Monoclinic CuPtCo2O4 from first principles

CuPtCo2O4 was derived from PtCoO2 (R-3m) by making a 2 + 2 superlattice of Pt and Cu (11-20) planes.

We optimised the atoms and lattice with plane-wave r2SCAN in VASP, keeping the symmetry. For comparison we relaxed it with PBEsol (VASP), the machine-learned potential SevenNet-l3i5 and vdW-DF3-opt2 (Quantum ESPRESSO).

Computing times, on virtual CPUs of a shared Intel Xeon server
Method | k-points | One run
r2SCAN (VASP) | 6×5×5 | not given
PBEsol (VASP) | 6×5×5 | not given
vdW-DF3-opt2 (Quantum ESPRESSO) | 6×5×5 | 2.6 min on 16 CPUs
SCAN (VASP) | 6×5×5 | not given
SevenNet-l3i5 | n/a | under 1 s on 1 CPU
PBEsol+DMFT (w2dynamics) | 8×6×6 | not given
One run is the wall time to compute the 16-atom cell from scratch, at fixed geometry with those k-points, plus any analysis of its bands, orbitals and charges, which differs between methods. DMFT's k-points and times are for primitive cells, which can have fewer atoms, and one run covers its bands and all the iterations of its loop.

The properties listed below are for a state with no moment on Co. vdW-DF3-opt2 is a nonlocal van der Waals functional of the third generation, whose exchange and kernel were fitted together to molecular dimers. The density of states is a broadened average over interpolated bands, and can be 20% or more from the value at the Fermi level itself.

Property | r2SCAN | PBEsol | SevenNet-l3i5 | vdW-DF3-opt2
Formation energy (eV/atom) | −1.075 | −0.915 | n/a | n/a
Volume per atom (Å³) | 10.06 | 9.89 | 10.96 | 10.07
Bulk modulus (GPa) | n/a | n/a | 98 | n/a
Density of states within 0.4 eV of E_F (states/eV per atom) | 0.26 | 0.55 | n/a | 0.47

It has no band gap in r2SCAN, and the states at the Fermi level are mainly Pt d and Cu d. Dynamical mean-field theory (PBEsol+DMFT in w2dynamics; U = 8.1 eV and J = 0.88 eV on Co d; U = 9.4 eV and J = 0.98 eV on Cu d; a static U of 8 eV on O p) describes the paramagnet at 600 K. Such results depend on U and J, and some true Mott insulators stay metals. The paramagnet is a Fermi liquid. It has a mass enhancement of 1.0 and no large unscreened d moment.

At 0 K, SevenNet-l3i5 finds no imaginary vibration in a supercell of 32 atoms.

The crystal is monoclinic (P2/c). Its primitive cell in extended XYZ format, in Å:
16
Lattice="-1.2878 4.7079 0 0 0 5.6348 6.0729 -0.0197 0" pbc="T T T"
O 4.246 2.857 0.013
O 4.298 2.865 2.823
O 4.89 0.503 1.395
O 4.942 0.511 4.221
O 0.539 1.831 0.013
O 0.487 1.823 2.823
O -0.105 4.185 1.395
O -0.157 4.177 4.221
Co 0 0 0.01
Co 0 0 2.807
Co -0.644 2.354 1.399
Co -0.644 2.354 4.237
Cu 2.393 2.344 0.012
Cu 3.036 -0.01 1.397
Pt 2.393 2.344 2.861
Pt 3.036 -0.01 4.182